Relaxed structures: MgZn3O4

The Mg and Zn atoms of MgZn3O4 were arranged in different patterns on the sites that they share. All patterns used one cell of 16 atoms with 8 of these sites, and the atoms and the lattice relaxed.

MgZn3O4 (Pc), relaxed in PBE (VASP):
{"group": "Pc", "cell": {"a": 5.659, "b": 6.53, "c": 5.668, "beta": 109.59}, "sites": [["Mg", "2a", 0.0001, 0.1263, 0.4971], ["O", "2a", 0.3726, 0.1251, 0.6227], ["O", "2a", 0.376, 0.374, 0.1241], ["O", "2a", 0.8773, 0.3735, 0.6234], ["O", "2a", 0.8791, 0.121, 0.126], ["Zn", "2a", 0.5016, 0.3752, 0.5005], ["Zn", "2a", 0.5037, 0.124, 0.9982], ["Zn", "2a", 0.9982, 0.3735, 0.9993]]}

MgZn3O4 (Amm2), relaxed in PBE (VASP):
{"group": "Amm2", "cell": {"a": 3.277, "b": 6.537, "c": 9.21}, "sites": [["Mg", "2a", 0, 0, 0.9998], ["O", "2b", 0.5, 0, 0.376], ["O", "2b", 0.5, 0, 0.8788], ["O", "4d", 0, 0.2475, 0.1251], ["Zn", "2a", 0, 0, 0.5021], ["Zn", "4e", 0.5, 0.2476, 0.7509]]}
